Relaxed structures: Pb2SSe

In Pb2SSe, one Pb atom in 14 was replaced by In, Sb or Bi. All runs used one cell of 28 atoms, in which the atoms and the lattice relaxed.

In substituting for Pb in Pb2SSe (R-3m), 1 in 14, relaxed in PBEsol:
{"group": "R3", "cell": {"a": 11.207, "c": 20.613}, "sites": [["In", "3a", 0, 0, 0.5311], ["Pb", "3a", 0, 0, 0.0388], ["Pb", "9b", 0.0452, 0.2376, 0.7056], ["Pb", "9b", 0.05, 0.2396, 0.199], ["Pb", "9b", 0.1402, 0.7108, 0.0384], ["Pb", "9b", 0.1433, 0.7159, 0.5322], ["S", "3a", 0, 0, 0.7854], ["S", "9b", 0.0426, 0.225, 0.4553], ["S", "9b", 0.1432, 0.7157, 0.7859], ["Se", "3a", 0, 0, 0.2859], ["Se", "9b", 0.049, 0.2391, 0.9525], ["Se", "9b", 0.1485, 0.7098, 0.284]]}

Sb substituting for Pb in Pb2SSe (R-3m), 1 in 14, relaxed in PBEsol:
{"group": "R3", "cell": {"a": 11.175, "c": 20.821}, "sites": [["Pb", "3a", 0, 0, 0.039], ["Pb", "9b", 0.0471, 0.2384, 0.7057], ["Pb", "9b", 0.0487, 0.2376, 0.1992], ["Pb", "9b", 0.1401, 0.7129, 0.0382], ["Pb", "9b", 0.1434, 0.714, 0.5322], ["S", "3a", 0, 0, 0.7848], ["S", "9b", 0.0408, 0.2205, 0.4562], ["S", "9b", 0.1442, 0.7163, 0.7857], ["Sb", "3a", 0, 0, 0.5303], ["Se", "3a", 0, 0, 0.2862], ["Se", "9b", 0.049, 0.239, 0.9521], ["Se", "9b", 0.1481, 0.7083, 0.2839]]}

Bi substituting for Pb in Pb2SSe (R-3m), 1 in 14, relaxed in PBEsol:
{"group": "R3", "cell": {"a": 11.195, "c": 20.87}, "sites": [["Bi", "3a", 0, 0, 0.5325], ["Pb", "3a", 0, 0, 0.039], ["Pb", "9b", 0.0471, 0.2365, 0.1992], ["Pb", "9b", 0.0485, 0.2391, 0.706], ["Pb", "9b", 0.1426, 0.7152, 0.0389], ["Pb", "9b", 0.1435, 0.7133, 0.5323], ["S", "3a", 0, 0, 0.7848], ["S", "9b", 0.0429, 0.2275, 0.4542], ["S", "9b", 0.1437, 0.7155, 0.7856], ["Se", "3a", 0, 0, 0.2862], ["Se", "9b", 0.0484, 0.2385, 0.952], ["Se", "9b", 0.1466, 0.7104, 0.2843]]}
